Relaxed structures: SrLaPd2As2

In SrLaPd2As2, every La atom was replaced by Nd or Eu. Each began in the structure of SrLaPd2As2, and the atoms and the lattice relaxed within its symmetry.

SrLaPd2As2 (Imm2), relaxed in PBEsol:
{"group": "Imm2", "cell": {"a": 4.295, "b": 16.644, "c": 7.466}, "sites": [["As", "2a", 0, 0, 0.6675], ["As", "2b", 0, 0.5, 0.665], ["As", "4d", 0, 0.2529, 0.334], ["La", "4d", 0, 0.1254, 0.0009], ["Pd", "2a", 0, 0, 0.3307], ["Pd", "2b", 0, 0.5, 0.3358], ["Pd", "4d", 0, 0.251, 0.6663], ["Sr", "4d", 0, 0.3755, 0.9991]]}

SrEuPd2As2 (Imm2), spin-polarized, relaxed in r2SCAN:
{"group": "Imm2", "cell": {"a": 4.289, "b": 17.296, "c": 7.417}, "sites": [["As", "2a", 0, 0, 0.3358], ["As", "2b", 0, 0.5, 0.3308], ["As", "4d", 0, 0.2472, 0.6662], ["Eu", "4d", 0, 0.3751, 0.9996], ["Pd", "2a", 0, 0, 0.6661], ["Pd", "2b", 0, 0.5, 0.6683], ["Pd", "4d", 0, 0.2494, 0.3327], ["Sr", "4d", 0, 0.1251, 0.001]]}
